Relaxed structures: InAs

One point defect at a time was put into InAs: In vacancy; In interstitial. The perfect cell has 36 atoms. Its lattice was held, and the atoms relaxed.

InAs (P3m1), relaxed in PBEsol (VASP):
{"group": "P3m1", "cell": {"a": 4.298, "c": 7.063}, "sites": [["As", "1b", "1/3", "2/3", 0.8747], ["As", "1c", "2/3", "1/3", 0.3748], ["In", "1b", "1/3", "2/3", 0.5007], ["In", "1c", "2/3", "1/3", 0.0007]]}

A neutral In vacancy in InAs (P3m1), 36-atom cell, spin-polarized, relaxed in PBEsol (VASP):
{"group": "R3m", "cell": {"a": 12.893, "c": 21.188}, "sites": [["As", "3a", 0, 0, 0.2637], ["As", "3a", 0, 0, 0.6179], ["As", "3a", 0, 0, 0.9298], ["As", "9b", 0.1966, 0.0983, 0.7594], ["As", "9b", 0.2218, 0.4435, 0.7634], ["As", "9b", 0.2219, 0.111, 0.4316], ["As", "18c", 0.0005, 0.332, 0.5968], ["In", "3a", 0, 0, 0.0542], ["In", "3a", 0, 0, 0.3886], ["In", "9b", 0.209, 0.1045, 0.5579], ["In", "9b", 0.2218, 0.4437, 0.8884], ["In", "9b", 0.2218, 0.1109, 0.8842], ["In", "18c", 0.0077, 0.338, 0.3892]]}

A neutral In interstitial in InAs (P3m1), 36-atom cell, relaxed in PBEsol (VASP):
{"group": "R3m", "cell": {"a": 12.893, "c": 21.188}, "sites": [["As", "9b", 0.104, 0.552, 0.5404], ["As", "9b", 0.1099, 0.555, 0.8731], ["As", "9b", 0.1108, 0.2215, 0.5441], ["As", "9b", 0.2086, 0.1043, 0.3777], ["As", "9b", 0.2188, 0.1094, 0.0382], ["As", "9b", 0.2218, 0.4436, 0.3748], ["In", "3a", 0, 0, 0.9378], ["In", "9b", 0.092, 0.546, 0.6696], ["In", "9b", 0.1092, 0.5546, 0.9974], ["In", "9b", 0.1103, 0.5552, 0.3356], ["In", "9b", 0.2164, 0.1082, 0.163], ["In", "9b", 0.219, 0.1095, 0.5025], ["In", "9b", 0.2199, 0.4398, 0.4992]]}
